Computed properties of AsFI2 (Cm)

AsFI2 was derived from AsFCl2 (P1) by replacing Cl by I.

The geometry is from rev-vdW-DF2 (VASP, 520 eV cutoff) under symmetry constraints. Values from the hybrid HSE06+D3(BJ) (VASP) and r2SCAN+D3(BJ) (VASP) follow a separate relaxation.

Computing times, on virtual CPUs of a shared AMD EPYC server
Method | k-points | One run
rev-vdW-DF2 (VASP) | 7×7×7 | 2.7 min on 1 CPU
r2SCAN+D3(BJ) (VASP) | 7×7×7 | 3.9 min on 2 CPUs
mTASK (VASP) | 7×7×7 | 23 min on 1 CPU
DD-RSH-CAM (VASP) | 4×4×4 | 3 min on 8 CPUs
HSE06+D3(BJ) (VASP) | 4×4×4 | 3.3 min on 8 CPUs
One run is the wall time to compute the 4-atom cell from scratch, at fixed geometry with those k-points, plus any analysis of its bands, orbitals and charges, which differs between methods. One run of DD-RSH-CAM (VASP) leaves out the run for its permittivity. Semilocal runs correct the energies, forces and stresses of HSE06+D3(BJ) (VASP) for a coarse k-mesh, and a single run's time leaves them out.

The cell's proportions changed by 35% as it relaxed. Spin-orbit coupling is left out of the properties listed below, though the crystal holds I. The formation energy's elemental references include the I2 molecule. HSE06+D3(BJ) (VASP): In tests on layered crystals, this functional made a layer's own lattice about 1% too small, and put the layers about 3% too close. The HSE06+D3(BJ) k-mesh is coarse, which can put its gap about 0.05 eV off.

data_AsFI2
_symmetry_space_group_name_H-M 'Cm'
_symmetry_Int_Tables_number 8
_cell_length_a 6.023
_cell_length_b 13.77
_cell_length_c 4.068
_cell_angle_alpha 90
_cell_angle_beta 132.33
_cell_angle_gamma 90
loop_
_atom_site_label
_atom_site_fract_x
_atom_site_fract_y
_atom_site_fract_z
F1 0.4191 0 0.2598
I1 0.4991 0.3509 0.3218
As1 0.0102 0 0.8667

Property | Method and value
Band gap (eV) | rev-vdW-DF2 gives 1.94, HSE06+D3(BJ) gives 3.11, r2SCAN+D3(BJ) gives 2.63
Formation energy (eV/atom) | rev-vdW-DF2 gives −1.018, HSE06+D3(BJ) gives −1.002, r2SCAN+D3(BJ) gives −1.013
Volume per atom (Å³) | rev-vdW-DF2 gives 31.17, HSE06+D3(BJ) gives 31.01, r2SCAN+D3(BJ) gives 32.58
Bulk modulus (GPa) | rev-vdW-DF2 gives 11, r2SCAN+D3(BJ) gives 9

In rev-vdW-DF2 the gap is indirect; the valence edge is mainly I p; the conduction edge is mainly As p and I p. Local-orbital LDA in the program SIESTA has no result, as it relaxes the parent to another structure. The machine-learned potential SevenNet-0+D3(BJ) has no result, as it relaxes the parent to another structure.

At 0 K, rev-vdW-DF2 finds no imaginary vibration at the zone centre. LDA in the program GPAW relaxes the crystal into a higher symmetry, or very nearly so.